Relaxed structures: SrCu2Sb2

One point defect at a time was put into SrCu2Sb2: Cu vacancy (5-fold site); Sr interstitial. The perfect cell has 30 atoms. Its lattice was held, and the atoms relaxed.

SrCu2Sb2 (P4/nmm), relaxed in PBEsol (VASP):
{"group": "P4/nmm", "origin": 2, "cell": {"a": 4.524, "c": 10.662}, "sites": [["Cu", "2a", 0.25, 0.75, 0], ["Cu", "2c", 0.25, 0.25, 0.3669], ["Sb", "2b", 0.25, 0.75, 0.5], ["Sb", "2c", 0.25, 0.25, 0.1286], ["Sr", "2c", 0.25, 0.25, 0.7619]]}

A neutral Cu vacancy (5-fold site) in SrCu2Sb2 (P4/nmm), 30-atom cell, relaxed in PBEsol (VASP):
{"group": "Cmm2", "cell": {"a": 6.398, "b": 19.194, "c": 10.662}, "sites": [["Cu", "2b", 0, 0.5, 0.3642], ["Cu", "4c", 0.25, 0.25, 0.0011], ["Cu", "4e", 0, 0.1661, 0.3682], ["Cu", "4e", 0, 0.334, 0.6353], ["Cu", "8f", 0.2306, 0.0784, 0.9977], ["Sb", "2a", 0, 0, 0.8494], ["Sb", "2b", 0, 0.5, 0.1244], ["Sb", "4c", 0.25, 0.25, 0.5002], ["Sb", "4e", 0, 0.1667, 0.129], ["Sb", "4e", 0, 0.3358, 0.8765], ["Sb", "8f", 0.2483, 0.0814, 0.5034], ["Sr", "2a", 0, 0, 0.2401], ["Sr", "2b", 0, 0.5, 0.7611], ["Sr", "4e", 0, 0.1684, 0.7619], ["Sr", "4e", 0, 0.3347, 0.2393]]}

A neutral Sr interstitial in SrCu2Sb2 (P4/nmm), 30-atom cell, relaxed in PBEsol (VASP):
31
Lattice="4.524 4.524 0 -9.0479 4.524 0 0 0 10.6622" pbc="T T T"
Cu -2.249 2.6 0.007
Cu -2.275 6.448 0.007
Sb 0.056 2.245 1.241
Sb -4.524 2.262 1.226
Sb -4.58 6.803 1.241
Sr -6.761 4.407 2.155
Sr 2.237 4.641 2.155
Sr -2.262 4.524 2.514
Cu -0.368 2.135 3.693
Cu -4.524 2.262 3.749
Cu -4.156 6.913 3.693
Sr 2.262 2.262 4.74
Sb -0.024 4.417 5.104
Sb -4.5 4.631 5.104
Sb 0 0 5.211
Sb -2.406 2.188 5.181
Sb -2.118 6.86 5.181
Cu -2.262 4.524 6.452
Cu -6.604 4.433 6.722
Cu 2.08 4.615 6.722
Sb 2.262 2.262 7.79
Sr -0.613 2.197 7.902
Sr -3.911 6.851 7.902
Sr -4.524 2.262 7.975
Sb -2.262 4.524 9.011
Sb -6.61 4.321 9.409
Sb 2.086 4.727 9.409
Cu 2.262 2.262 10.418
Cu 0 0 10.498
Cu -0.235 4.482 10.598
Cu -4.289 4.566 10.598
